Relaxed structures: Hf2TiNi4Ge4

One point defect at a time was put into Hf2TiNi4Ge4: Ti-on-Ni antisite; Ge-on-Ni antisite. The perfect cell has 33 atoms. Its lattice was held, and the atoms relaxed.

A neutral Ti-on-Ni antisite in Hf2TiNi4Ge4 (Immm), 33-atom cell, relaxed in r2SCAN:
33
Lattice="-1.9386 -3.2071 -6.369 1.9386 3.2071 -6.369 7.7543 -6.4142 0" pbc="T T T"
Ti 7.771 -5.195 -10.458
Ni 0.015 -1.32 -10.469
Ge 5.744 -6.526 -10.045
Ge 2.01 -0.143 -9.994
Ge 3.909 -3.26 -9.024
Ni 5.897 -4.512 -8.711
Ni 1.942 -4.503 -8.621
Ni 1.973 -2.005 -8.552
Ni 5.772 -1.89 -8.639
Hf 3.846 -6.404 -8.023
Hf 3.886 0.031 -7.966
Hf 0.028 -0.073 -7.942
Ge 5.798 -7.696 -6.412
Ge 1.937 -5.065 -6.353
Ge 5.802 -5.062 -6.444
Ti 0.011 -3.174 -6.351
Ti 3.896 -3.186 -6.37
Ti 7.716 -3.183 -6.356
Ge 5.813 -1.292 -6.373
Ge 1.946 1.362 -6.375
Ge 1.962 -1.313 -6.347
Hf 3.878 -6.351 -4.782
Hf 7.749 -6.324 -4.776
Hf 3.884 -0.005 -4.713
Ni 5.747 -4.431 -4.203
Ni 1.976 -4.53 -4.07
Ni 1.891 -1.934 -4.119
Ni 5.814 -1.903 -4.13
Ge 3.852 -3.166 -3.711
Ge 5.811 -6.273 -2.674
Ge 1.933 -0.043 -2.666
Ni -0.062 -1.303 -2.295
Ni 7.797 -5.165 -2.215

A neutral Ti-on-Ni antisite in Hf2TiNi4Ge4 (Immm), 33-atom cell, relaxed in PBEsol:
33
Lattice="-1.9319 -3.1862 -6.3434 1.9319 3.1862 -6.3434 7.7277 -6.3723 0" pbc="T T T"
Ti 7.748 -5.155 -10.419
Ni 0.013 -1.312 -10.425
Ge 5.728 -6.473 -10.007
Ge 2.001 -0.14 -9.952
Ge 3.893 -3.239 -8.988
Ni 5.874 -4.477 -8.671
Ni 1.937 -4.475 -8.584
Ni 5.75 -1.882 -8.601
Ni 1.961 -1.994 -8.516
Hf 3.837 -6.365 -7.983
Hf 0.027 -0.063 -7.906
Hf 3.869 0.032 -7.926
Ge 5.778 -7.653 -6.39
Ge 5.781 -5.027 -6.419
Ge 1.932 -5.028 -6.326
Ti 0.014 -3.151 -6.323
Ti 3.882 -3.167 -6.342
Ti 7.688 -3.162 -6.331
Ge 1.957 -1.304 -6.323
Ge 5.791 -1.287 -6.349
Ge 1.938 1.359 -6.348
Hf 3.867 -6.32 -4.769
Hf 7.719 -6.289 -4.764
Hf 3.871 -0.005 -4.704
Ni 5.73 -4.403 -4.189
Ni 1.971 -4.501 -4.055
Ni 1.883 -1.925 -4.106
Ni 5.792 -1.892 -4.116
Ge 3.839 -3.148 -3.693
Ge 5.792 -6.229 -2.66
Ge 1.928 -0.049 -2.656
Ni -0.062 -1.29 -2.281
Ni 7.777 -5.13 -2.213

A neutral Ge-on-Ni antisite in Hf2TiNi4Ge4 (Immm), 33-atom cell, relaxed in r2SCAN:
33
Lattice="-1.9386 -3.2071 -6.369 1.9386 3.2071 -6.369 7.7543 -6.4142 0" pbc="T T T"
Ni 0.008 -1.14 -10.583
Ge 7.775 -5.082 -10.301
Ge 2.051 -0.153 -10.059
Ge 5.703 -6.583 -10.049
Ge 3.897 -3.285 -9.018
Ni 5.944 -4.511 -8.697
Ni 1.925 -4.487 -8.616
Ni 1.983 -1.964 -8.56
Ni 5.718 -1.903 -8.6
Hf 3.847 -6.42 -7.994
Hf 3.878 0.031 -7.984
Hf 0.023 -0.14 -7.934
Ge 5.788 -5.137 -6.452
Ge 5.788 -7.787 -6.366
Ge 1.953 -5.105 -6.371
Ti 7.655 -3.261 -6.371
Ti 0.099 -3.216 -6.396
Ti 3.859 -3.194 -6.356
Ge 5.787 -1.315 -6.353
Ge 1.944 1.372 -6.439
Ge 1.973 -1.292 -6.332
Hf 3.854 -6.39 -4.755
Hf 7.778 -6.308 -4.761
Hf 3.881 0.044 -4.729
Ni 5.683 -4.486 -4.259
Ni 2.03 -4.554 -4.107
Ni 1.897 -1.921 -4.112
Ni 5.845 -1.945 -4.117
Ge 3.857 -3.16 -3.695
Ge 1.954 0.012 -2.706
Ge 5.809 -6.108 -2.571
Ni -0.093 -1.282 -2.351
Ni 7.852 -5.165 -2.182

A neutral Ge-on-Ni antisite in Hf2TiNi4Ge4 (Immm), 33-atom cell, relaxed in PBEsol:
33
Lattice="-1.9319 -3.1862 -6.3434 1.9319 3.1862 -6.3434 7.7277 -6.3723 0" pbc="T T T"
Ni 0.005 -1.132 -10.537
Ge 7.753 -5.044 -10.262
Ge 5.682 -6.525 -10.011
Ge 2.044 -0.153 -10.017
Ge 3.883 -3.269 -8.985
Ni 1.918 -4.456 -8.575
Ni 5.92 -4.475 -8.649
Ni 5.695 -1.892 -8.571
Ni 1.978 -1.956 -8.523
Hf 3.835 -6.376 -7.956
Hf 0.023 -0.128 -7.896
Hf 3.863 0.037 -7.943
Ge 5.766 -7.751 -6.35
Ge 5.762 -5.107 -6.421
Ti 0.098 -3.188 -6.373
Ge 1.938 1.372 -6.409
Ge 1.947 -5.068 -6.342
Ti 3.848 -3.175 -6.329
Ti 7.622 -3.246 -6.338
Ge 1.969 -1.283 -6.309
Ge 5.766 -1.309 -6.335
Hf 7.746 -6.275 -4.753
Hf 3.845 -6.365 -4.745
Hf 3.869 0.044 -4.719
Ni 5.665 -4.457 -4.235
Ni 2.025 -4.525 -4.089
Ni 1.89 -1.912 -4.102
Ni 5.817 -1.935 -4.11
Ge 3.843 -3.137 -3.675
Ge 1.951 0.009 -2.703
Ge 5.792 -6.069 -2.548
Ni -0.085 -1.269 -2.334
Ni 7.833 -5.127 -2.19
